Tl4TiSnF12 (P-3m1)

The starting structure is that of Tl2TiF6 (P-3m1), with half of the Ti replaced by Sn in one ordered arrangement.

LDA: plane-wave DFT, gave the structure
HSEsol: hybrid DFT, at the LDA geometry
MACE-MPA-0: machine-learned potential, relaxed for itself

Computing times, on virtual CPUs of a shared Intel Xeon (Granite Rapids) server
Method | k-points | One run
LDA | 7×7×4 | 1.7 min on 1 CPU
r2SCAN+rVV10 | 7×7×4 | 67 s on 1 CPU
HSEsol | 4×4×2 | 2.1 min on 4 CPUs
MACE-MPA-0 | n/a | under 1 s on 1 CPU
One run is the wall time to compute the 18-atom cell from scratch, at fixed geometry with those k-points, plus any analysis of its bands, orbitals and charges, which differs between methods.

Spin-orbit coupling is left out of the properties listed below, though the crystal holds Tl.

Band gap (eV): LDA gives 3.57, HSEsol gives 4.84
Formation energy (eV/atom): LDA gives −2.638
Volume per atom (Å³): LDA gives 15.08, MACE-MPA-0 gives 17.90
Bulk modulus (GPa): MACE-MPA-0 gives 26
Harmonic-mean hole mass (m_e): LDA gives 1.43

In LDA the gap is indirect; the valence edge is mainly Tl s and F p; the conduction edge is mainly Ti d.

At 0 K, MACE-MPA-0 finds a vibration that is very soft or unstable.

The crystal is trigonal (P-3m1). Its primitive cell in POSCAR format:
Tl4TiSnF12
1.0
5.8235 0 0
-2.9117 5.0433 0
0 0 9.2451
F Ti Sn Tl
12 1 1 4
Direct
0.8471 0.1529 0.3875
0.8471 0.6942 0.3875
0.3058 0.1529 0.3875
0.1628 0.8372 0.1174
0.1628 0.3257 0.1174
0.6743 0.8372 0.1174
0.8372 0.1628 0.8826
0.8372 0.6743 0.8826
0.3257 0.1628 0.8826
0.1529 0.8471 0.6125
0.1529 0.3058 0.6125
0.6942 0.8471 0.6125
0 0 0.5
0 0 0
0.6667 0.3333 0.158
0.3333 0.6667 0.3505
0.6667 0.3333 0.6495
0.3333 0.6667 0.842

Ti has 6 F at 1.86 Å; Sn has 6 F at 1.97 Å.